Computed properties of TaSi6C5Ge2 (R3m)

This crystal was derived from SnSi6C5Ge2 (R3m; itself made from SiC by substitution) by replacing Sn by Ta.

The geometry is from rev-vdW-DF2 (VASP, 520 eV cutoff) under symmetry constraints.

Computing times, on virtual CPUs of a shared server
Method | k-points | One run
rev-vdW-DF2 (VASP) | 11×11×11 | 3.1 min on 12 CPUs
r2SCAN+rVV10 (VASP) | 11×11×11 | 9.9 min on 12 CPUs
One run is the wall time to compute the 14-atom cell from scratch, at fixed geometry with those k-points, plus any analysis of its bands, orbitals and charges, which differs between methods.

A machine-learned potential finds that this structure, once disturbed, distorts and gains at least 72 meV per atom. The density of states is a broadened average over interpolated bands, and can be 20% or more from the value at the Fermi level itself. The formation energy's elemental references include diamond-cubic C.

The crystal is trigonal (R3m). Its primitive cell in POSCAR format:
TaSi6C5Ge2
1.0
-1.5624 2.7062 0
1.5624 2.7062 0
-1.5624 -0.9021 -22.3961
C Si Ge Ta
5 6 2 1
Direct
0.985 0.03 0.045
0.2809 0.4382 0.1574
0.5674 0.8653 0.2979
0.8634 0.2731 0.4097
0.1594 0.6812 0.5217
0.9557 0.0887 0.133
0.5394 0.9212 0.3818
0.8352 0.3296 0.4943
0.131 0.738 0.607
0.3923 0.2153 0.823
0.6599 0.6802 0.0203
0.435 0.13 0.695
0.697 0.6059 0.9089
0.2484 0.5033 0.2549

Property | rev-vdW-DF2
Formation energy (eV/atom) | 0.120
Volume per atom (Å³) | 13.53
Density of states within 0.4 eV of E_F (states/eV per atom) | 0.30

It has no band gap in rev-vdW-DF2. The tight-binding model GFN1-xTB disagrees on the volume per atom, giving 14.93 Å³.

In rev-vdW-DF2 it is unstable against its elements.